Relaxed structures: TiB2

Shear strain was applied to TiB2 between [0001] and [1-100]. The strain is the decrease of the right angle between them, in hundredths of a radian. Only the atoms relaxed in the strained cells.

TiB2 (P6/mmm), +1.12% shear strain between [0001] and [1-100], relaxed in PBE (VASP):
{"group": "C2/m", "cell": {"a": 5.253, "b": 3.033, "c": 3.224, "beta": 90.64}, "sites": [["B", "4i", 0.1667, 0.5, 0.5], ["Ti", "2a", 0, 0, 0]]}

TiB2 (P6/mmm), +1.12% shear strain between [0001] and [1-100], relaxed in PBEsol (CP2K):
{"group": "C2/m", "cell": {"a": 5.232, "b": 3.021, "c": 3.191, "beta": 90.64}, "sites": [["B", "4i", 0.1667, 0.5, 0.5], ["Ti", "2a", 0, 0, 0]]}

TiB2 (P6/mmm), +2.25% shear strain between [0001] and [1-100], relaxed in PBE (VASP):
{"group": "C2/m", "cell": {"a": 5.254, "b": 3.033, "c": 3.225, "beta": 91.29}, "sites": [["B", "4i", 0.1667, 0.5, 0.5], ["Ti", "2a", 0, 0, 0]]}

TiB2 (P6/mmm), +2.25% shear strain between [0001] and [1-100], relaxed in PBEsol (CP2K):
{"group": "C2/m", "cell": {"a": 5.232, "b": 3.021, "c": 3.191, "beta": 91.29}, "sites": [["B", "4i", 0.1667, 0.5, 0.5], ["Ti", "2a", 0, 0, 0]]}

TiB2 (P6/mmm), +3.38% shear strain between [0001] and [1-100], relaxed in PBE (VASP):
{"group": "C2/m", "cell": {"a": 5.254, "b": 3.033, "c": 3.225, "beta": 91.94}, "sites": [["B", "4i", 0.1666, 0.5, 0.5], ["Ti", "2a", 0, 0, 0]]}

TiB2 (P6/mmm), +3.38% shear strain between [0001] and [1-100], relaxed in PBEsol (Quantum ESPRESSO):
{"group": "C2/m", "cell": {"a": 5.228, "b": 3.018, "c": 3.186, "beta": 91.94}, "sites": [["B", "4i", 0.1666, 0.5, 0.5], ["Ti", "2a", 0, 0, 0]]}

TiB2 (P6/mmm), +3.38% shear strain between [0001] and [1-100], relaxed in r2SCAN (VASP):
{"group": "C2/m", "cell": {"a": 5.245, "b": 3.028, "c": 3.227, "beta": 91.94}, "sites": [["B", "4i", 0.1667, 0.5, 0.5], ["Ti", "2a", 0, 0, 0]]}
